Relaxed structures: Mg2PtPb

Hydrostatic pressure was applied to Mg2PtPb. The atoms and the lattice relaxed at each pressure.

Mg2PtPb (P63/mmc), at 0.5 GPa, relaxed in PBEsol (VASP):
{"group": "P6_3/mmc", "cell": {"a": 4.718, "c": 8.404}, "sites": [["Mg", "4f", "1/3", "2/3", 0.5736], ["Pb", "2b", 0, 0, 0.25], ["Pt", "2c", "1/3", "2/3", 0.25]]}

Mg2PtPb (P63/mmc), at 1 GPa, relaxed in PBEsol (VASP):
{"group": "P6_3/mmc", "cell": {"a": 4.71, "c": 8.384}, "sites": [["Mg", "4f", "1/3", "2/3", 0.5737], ["Pb", "2b", 0, 0, 0.25], ["Pt", "2c", "1/3", "2/3", 0.25]]}

Mg2PtPb (P63/mmc), at 2 GPa, relaxed in PBEsol (VASP):
{"group": "P6_3/mmc", "cell": {"a": 4.694, "c": 8.343}, "sites": [["Mg", "4f", "1/3", "2/3", 0.5739], ["Pb", "2b", 0, 0, 0.25], ["Pt", "2c", "1/3", "2/3", 0.25]]}
